Zr2TiTaS8 (P-3m1)

Zr2TiTaS8 was modelled from Zr2TiVS8 (P-3m1; itself made from ZrTiS4 by substitution) by replacing V by Ta.

VASP relaxed the cell in r2SCAN+D3(BJ), with PBE PAW potentials (S, Ti_sv, Zr_sv, Ta_pv), a 500 eV cutoff, Gaussian smearing of 0.1 eV. That geometry also served for the hybrid HSE06+D3(BJ) (VASP).

Computing times, on virtual CPUs of a shared AMD EPYC server
Method | k-points | One run
r2SCAN+D3(BJ) (VASP) | 10×10×2 | not given
r2SCAN+D3(BJ) (GPAW) | 10×10×2 | 23 min on 8 CPUs
HSE06+D3(BJ) (VASP) | 10×10×2 | not given
One run is the wall time to compute the 12-atom cell from scratch, at fixed geometry with those k-points, plus any analysis of its bands, orbitals and charges, which differs between methods. HSE06+D3(BJ) (VASP) takes its exact exchange from every second k-point along each axis.

The formation energy's elemental references include the S8 molecule. HSE06+D3(BJ) tends to make a metal's bands too wide and its moments too large, so a GGA is often nearer to measurement. The density of states is a broadened average over interpolated bands, and can be 20% or more from the value at the Fermi level itself.

The crystal is trigonal (P-3m1). Its primitive cell in extended XYZ format, in Å:
12
Lattice="3.5305 0 0 -1.7653 3.0575 0 0 0 23.2305" pbc="T T T"
S 1.765 1.019 10.26
S 1.765 1.019 4.343
S 0 2.038 7.353
S 0 2.038 1.445
S 1.765 1.019 21.786
S 1.765 1.019 15.877
S 0 2.038 18.888
S 0 2.038 12.97
Ti 0 0 11.615
Ta 0 0 0
Zr 0 0 5.853
Zr 0 0 17.378

Property | r2SCAN+D3(BJ) | HSE06+D3(BJ)
Formation energy (eV/atom) | −1.601 | n/a
Volume per atom (Å³) | 20.90 | n/a
Density of states within 0.4 eV of E_F (states/eV per atom) | 0.30 | 0.23

It has no band gap in r2SCAN+D3(BJ), and the states at the Fermi level are mainly Ta d and Ti d. It has none in HSE06+D3(BJ) either.